Relaxed structures: CsSbF4

Films of CsSbF4 with (100) faces were cut to different thicknesses. Each has the bulk's composition, and bare surfaces. Indices refer to the conventional cell of the ordered crystal (C2). The in-plane lattice was held at the bulk's, and all atoms relaxed.

CsSbF4 (C2), relaxed in HSE06 (our DFT code):
{"group": "C2", "cell": {"a": 8.208, "b": 5.112, "c": 6.989, "beta": 108.03}, "sites": [["Cs", "2a", 0, 0.9999, 0], ["F", "4c", 0.1139, 0.4674, 0.8053], ["F", "4c", 0.1559, 0.2591, 0.4675], ["Sb", "2b", 0, 0.5273, 0.5]]}

CsSbF4 (C2), relaxed in r2SCAN+D3(BJ)-ATM (our DFT code):
{"group": "C2", "cell": {"a": 7.999, "b": 4.921, "c": 6.836, "beta": 106.07}, "sites": [["Cs", "2a", 0, 0.9914, 0], ["F", "4c", 0.1169, 0.4695, 0.8064], ["F", "4c", 0.1564, 0.2554, 0.4577], ["Sb", "2b", 0, 0.539, 0.5]]}

CsSbF4 (C2), relaxed in LDA (CP2K) (doubtful: it relaxed to a cell whose proportions differ from the given one's by over 8%):
{"group": "C2", "cell": {"a": 7.552, "b": 4.648, "c": 7.024, "beta": 105.98}, "sites": [["Cs", "2a", 0, 0.0041, 0], ["F", "4c", 0.1103, 0.4899, 0.8068], ["F", "4c", 0.1625, 0.2228, 0.4664], ["Sb", "2b", 0, 0.5508, 0.5]]}

The (100) surface of CsSbF4 (C2), 3.8 Å film, relaxed in HSE06 (our DFT code):
6
Lattice="6.9872 0 0 0 5.0914 0 0 0 15.4444" pbc="T T F"
F 4.132 3.861 6.437
F 6.562 4.941 7.04
Sb 4.644 0.098 7.722
Cs 1.15 2.563 7.722
F 2.726 4.941 8.404
F 5.156 3.861 9.008

The (100) surface of CsSbF4 (C2), 3.8 Å film, relaxed in PBEsol (our DFT code):
6
Lattice="6.9656 0 0 0 4.9702 0 0 0 15.4444" pbc="T T F"
F 4.104 3.725 6.438
F 6.566 4.859 7.027
Sb 4.629 0.104 7.722
Cs 1.147 2.511 7.722
F 2.693 4.859 8.417
F 5.155 3.725 9.007

The (100) surface of CsSbF4 (C2), 3.8 Å film, relaxed in r2SCAN (our DFT code):
6
Lattice="6.8643 0 0 0 4.9793 0 0 0 15.4444" pbc="T T F"
F 3.991 3.769 6.463
F 6.447 4.836 6.957
Sb 4.562 0.126 7.722
Cs 1.13 2.483 7.722
F 2.677 4.836 8.487
F 5.134 3.769 8.982

The (100) surface of CsSbF4 (C2), 3.8 Å film, relaxed in r2SCAN+D3(BJ)-ATM (our DFT code):
6
Lattice="6.8343 0 0 0 4.9297 0 0 0 15.4444" pbc="T T F"
F 3.948 3.726 6.471
F 6.413 4.79 6.925
Sb 4.542 0.134 7.722
Cs 1.125 2.454 7.722
F 2.671 4.79 8.52
F 5.137 3.726 8.973

The (100) surface of CsSbF4 (C2), 3.8 Å film, relaxed in LDA (CP2K):
6
Lattice="7.0249 0 0 0 4.6497 0 0 0 15.4444" pbc="T T F"
F 4.097 3.4 6.477
F 6.61 4.603 7.003
Sb 4.669 0.145 7.722
Cs 1.156 2.356 7.722
F 2.728 4.603 8.442
F 5.241 3.4 8.967

The (100) surface of CsSbF4 (C2), 7.5 Å film, relaxed in HSE06 (our DFT code):
12
Lattice="6.9872 0 0 0 5.0914 0 0 0 19.2124" pbc="T T F"
F 3.953 3.858 6.507
F 6.462 4.91 7.016
Cs 1.122 2.551 7.633
Sb 4.575 0.125 7.728
F 2.705 4.971 8.612
F 5.092 3.851 8.994
F 5.346 1.305 10.218
F 0.745 2.425 10.601
Sb 5.863 2.671 11.484
Cs 2.328 0.005 11.579
F 3.975 2.364 12.196
F 6.485 1.312 12.705

The (100) surface of CsSbF4 (C2), 7.5 Å film, relaxed in PBEsol (our DFT code):
12
Lattice="6.9656 0 0 0 4.9702 0 0 0 19.2124" pbc="T T F"
F 3.972 3.8 6.533
F 6.532 4.841 7.144
Cs 1.208 2.502 7.639
Sb 4.61 0.145 7.828
F 2.715 4.878 8.697
F 5.081 3.617 9.01
F 5.324 1.132 10.203
F 0.725 2.393 10.516
Sb 5.796 2.63 11.384
Cs 2.232 0.017 11.574
F 3.873 2.356 12.068
F 6.433 1.315 12.679

The (100) surface of CsSbF4 (C2), 7.5 Å film, relaxed in r2SCAN (our DFT code):
12
Lattice="6.8643 0 0 0 4.9793 0 0 0 19.2124" pbc="T T F"
F 3.876 3.797 6.519
F 6.39 4.835 7.006
Cs 1.129 2.47 7.611
Sb 4.514 0.159 7.76
F 2.67 4.837 8.672
F 5.068 3.72 8.97
F 5.186 1.231 10.243
F 0.72 2.347 10.54
Sb 5.74 2.649 11.452
Cs 2.26 4.959 11.601
F 3.864 2.346 12.207
F 6.378 1.307 12.693

The (100) surface of CsSbF4 (C2), 7.5 Å film, relaxed in r2SCAN+D3(BJ)-ATM (our DFT code):
12
Lattice="6.8343 0 0 0 4.9297 0 0 0 19.2124" pbc="T T F"
F 3.852 3.77 6.522
F 6.371 4.797 7.003
Cs 1.139 2.441 7.598
Sb 4.5 0.169 7.775
F 2.666 4.783 8.697
F 5.064 3.66 8.96
F 5.145 1.195 10.253
F 0.709 2.318 10.515
Sb 5.709 2.634 11.438
Cs 2.236 4.906 11.614
F 3.838 2.333 12.21
F 6.357 1.306 12.69

The (100) surface of CsSbF4 (C2), 7.5 Å film, relaxed in LDA (CP2K):
12
Lattice="7.0249 0 0 0 4.6497 0 0 0 19.2124" pbc="T T F"
F 4.029 3.53 6.616
F 6.647 4.582 7.314
Cs 1.33 2.351 7.646
Sb 4.69 0.212 7.927
F 2.786 4.619 8.797
F 5.106 3.214 9.015
F 5.388 0.889 10.197
F 0.682 2.294 10.416
Sb 5.804 2.537 11.285
Cs 2.139 0.026 11.566
F 3.846 2.257 11.898
F 6.465 1.205 12.596

The (100) surface of CsSbF4 (C2), 11.3 Å film, relaxed in HSE06 (our DFT code):
18
Lattice="6.9872 0 0 0 5.0914 0 0 0 22.9805" pbc="T T F"
F 3.945 3.895 6.398
F 6.438 4.936 6.954
Cs 1.071 2.554 7.557
Sb 4.543 0.133 7.658
F 2.658 4.957 8.49
F 5.05 3.841 8.906
F 5.13 1.293 10.298
F 0.624 2.363 10.541
Sb 5.794 2.671 11.49
Cs 2.3 5.088 11.49
F 3.976 2.363 12.44
F 6.458 1.293 12.682
F 6.537 3.841 14.075
F 1.943 4.957 14.49
Sb 0.058 0.133 15.323
Cs 3.53 2.554 15.423
F 5.15 4.936 16.027
F 0.655 3.895 16.583

The (100) surface of CsSbF4 (C2), 11.3 Å film, relaxed in PBEsol (our DFT code):
18
Lattice="6.9656 0 0 0 4.9702 0 0 0 22.9805" pbc="T T F"
F 3.994 3.808 6.509
F 6.51 4.85 7.163
Cs 1.149 2.497 7.641
Sb 4.578 0.163 7.813
F 2.642 4.899 8.581
F 5.01 3.671 9.042
F 5.13 1.182 10.302
F 0.663 2.334 10.563
Sb 5.776 2.618 11.49
Cs 2.293 4.952 11.49
F 3.924 2.334 12.418
F 6.421 1.182 12.678
F 6.542 3.671 13.939
F 1.944 4.899 14.399
Sb 0.008 0.163 15.168
Cs 3.437 2.497 15.339
F 5.042 4.85 15.818
F 0.592 3.808 16.472

The (100) surface of CsSbF4 (C2), 11.3 Å film, relaxed in r2SCAN (our DFT code):
18
Lattice="6.8643 0 0 0 4.9793 0 0 0 22.9805" pbc="T T F"
F 3.867 3.822 6.436
F 6.362 4.842 6.956
Cs 1.08 2.474 7.563
Sb 4.482 0.173 7.696
F 2.609 4.854 8.542
F 5.007 3.743 8.92
F 5.014 1.246 10.307
F 0.63 2.302 10.523
Sb 5.692 2.639 11.49
Cs 2.26 4.924 11.49
F 3.889 2.302 12.458
F 6.37 1.246 12.673
F 6.377 3.743 14.06
F 1.911 4.854 14.439
Sb 0.037 0.173 15.285
Cs 3.439 2.474 15.417
F 5.022 4.842 16.025
F 0.653 3.822 16.545

The (100) surface of CsSbF4 (C2), 11.3 Å film, relaxed in r2SCAN+D3(BJ)-ATM (our DFT code):
18
Lattice="6.8343 0 0 0 4.9297 0 0 0 22.9805" pbc="T T F"
F 3.851 3.791 6.448
F 6.349 4.801 6.957
Cs 1.093 2.446 7.565
Sb 4.476 0.185 7.713
F 2.607 4.809 8.563
F 5.006 3.694 8.924
F 4.985 1.222 10.313
F 0.631 2.279 10.516
Sb 5.667 2.621 11.49
Cs 2.25 4.862 11.49
F 3.869 2.279 12.464
F 6.349 1.222 12.667
F 6.328 3.694 14.056
F 1.893 4.809 14.418
Sb 0.024 0.185 15.268
Cs 3.406 2.446 15.415
F 4.985 4.801 16.024
F 0.648 3.791 16.532

The (100) surface of CsSbF4 (C2), 11.3 Å film, relaxed in LDA (CP2K):
18
Lattice="7.0249 0 0 0 4.6497 0 0 0 22.9805" pbc="T T F"
F 4.117 3.535 6.66
F 6.662 4.595 7.414
Cs 1.296 2.357 7.696
Sb 4.695 0.233 7.985
F 2.728 0 8.696
F 5.049 3.297 9.149
F 5.153 0.966 10.369
F 0.657 2.23 10.539
Sb 5.825 2.513 11.49
Cs 2.313 4.635 11.49
F 3.968 2.23 12.441
F 6.497 0.966 12.611
F 6.601 3.297 13.831
F 1.897 0 14.284
Sb 6.955 0.233 14.996
Cs 3.329 2.357 15.284
F 4.988 4.595 15.566
F 0.508 3.535 16.321

The (100) surface of CsSbF4 (C2), 15.1 Å film, relaxed in HSE06 (our DFT code):
24
Lattice="6.9872 0 0 0 5.0914 0 0 0 26.7486" pbc="T T F"
F 3.9 3.9 6.328
F 6.394 4.942 6.88
Cs 1.027 2.561 7.488
Sb 4.501 0.136 7.589
F 2.62 4.956 8.43
F 5.014 3.84 8.831
F 5.126 1.294 10.206
F 0.595 2.383 10.476
Sb 5.754 2.677 11.41
Cs 2.241 5.085 11.423
F 3.919 2.356 12.311
F 6.412 1.31 12.615
F 6.326 3.856 14.133
F 1.831 4.901 14.437
Sb 6.984 0.131 15.338
Cs 3.51 2.539 15.326
F 5.155 4.929 16.273
F 0.625 3.839 16.543
F 0.737 1.294 17.917
F 3.131 2.41 18.319
Sb 1.25 2.682 19.159
Cs 4.723 0.015 19.26
F 6.344 2.396 19.868
F 1.851 1.354 20.42

The (100) surface of CsSbF4 (C2), 15.1 Å film, relaxed in PBEsol (our DFT code):
24
Lattice="6.9656 0 0 0 4.9702 0 0 0 26.7486" pbc="T T F"
F 3.945 3.809 6.511
F 6.466 4.852 7.157
Cs 1.111 2.501 7.637
Sb 4.536 0.165 7.811
F 2.605 4.902 8.594
F 4.972 3.669 9.036
F 5.15 1.181 10.27
F 0.64 2.356 10.558
Sb 5.741 2.633 11.464
Cs 2.216 4.954 11.496
F 3.853 2.343 12.304
F 6.366 1.228 12.689
F 6.332 3.713 14.059
F 1.88 4.829 14.445
Sb 6.957 0.148 15.285
Cs 3.517 2.469 15.253
F 5.093 4.841 16.191
F 0.583 3.667 16.479
F 0.761 1.184 17.713
F 3.128 2.417 18.155
Sb 1.197 2.65 18.937
Cs 4.621 0.016 19.111
F 6.232 2.367 19.591
F 1.788 1.324 20.238

The (100) surface of CsSbF4 (C2), 15.1 Å film, relaxed in r2SCAN (our DFT code):
24
Lattice="6.8643 0 0 0 4.9793 0 0 0 26.7486" pbc="T T F"
F 3.833 3.822 6.391
F 6.329 4.847 6.908
Cs 1.049 2.479 7.513
Sb 4.449 0.178 7.646
F 2.577 4.86 8.498
F 4.975 3.749 8.873
F 5.021 1.254 10.229
F 0.616 2.316 10.473
Sb 5.668 2.649 11.425
Cs 2.215 4.929 11.444
F 3.836 2.313 12.329
F 6.324 1.264 12.624
F 6.19 3.753 14.125
F 1.813 4.802 14.419
Sb 6.846 0.16 15.324
Cs 3.434 2.439 15.304
F 5.033 4.806 16.275
F 0.628 3.743 16.52
F 0.674 1.259 17.876
F 3.072 2.37 18.25
Sb 1.201 2.667 19.103
Cs 4.6 4.968 19.235
F 6.185 2.357 19.84
F 1.817 1.332 20.358

The (100) surface of CsSbF4 (C2), 15.1 Å film, relaxed in r2SCAN+D3(BJ)-ATM (our DFT code):
24
Lattice="6.8343 0 0 0 4.9297 0 0 0 26.7486" pbc="T T F"
F 3.82 3.791 6.416
F 6.321 4.804 6.923
Cs 1.07 2.45 7.527
Sb 4.447 0.188 7.677
F 2.582 4.813 8.536
F 4.978 3.695 8.887
F 5.01 1.224 10.245
F 0.628 2.295 10.477
Sb 5.653 2.635 11.429
Cs 2.21 4.871 11.462
F 3.821 2.295 12.331
F 6.31 1.251 12.633
F 6.149 3.716 14.116
F 1.804 4.76 14.417
Sb 6.806 0.17 15.32
Cs 3.415 2.406 15.287
F 4.996 4.76 16.272
F 0.615 3.689 16.504
F 0.647 1.23 17.861
F 3.043 2.349 18.212
Sb 1.178 2.653 19.072
Cs 4.555 4.914 19.222
F 6.138 2.339 19.825
F 1.804 1.326 20.333

The (100) surface of CsSbF4 (C2), 15.1 Å film, relaxed in LDA (CP2K):
24
Lattice="7.0249 0 0 0 4.6497 0 0 0 26.7486" pbc="T T F"
F 4.189 3.544 6.739
F 6.758 4.597 7.482
Cs 1.409 2.362 7.768
Sb 4.793 0.232 8.067
F 2.84 4.649 8.819
F 5.157 3.268 9.201
F 5.352 0.937 10.407
F 0.756 2.272 10.592
Sb 5.905 2.538 11.518
Cs 2.296 0.004 11.588
F 3.98 2.236 12.305
F 6.573 1.075 12.727
F 6.233 3.399 14.022
F 1.801 4.561 14.444
Sb 6.902 0.213 15.231
Cs 3.485 2.329 15.16
F 5.026 4.597 16.157
F 0.429 3.262 16.341
F 0.625 0.943 17.548
F 2.941 2.324 17.929
Sb 0.988 2.556 18.682
Cs 4.373 0.037 18.981
F 6.048 2.273 19.267
F 1.593 1.219 20.009
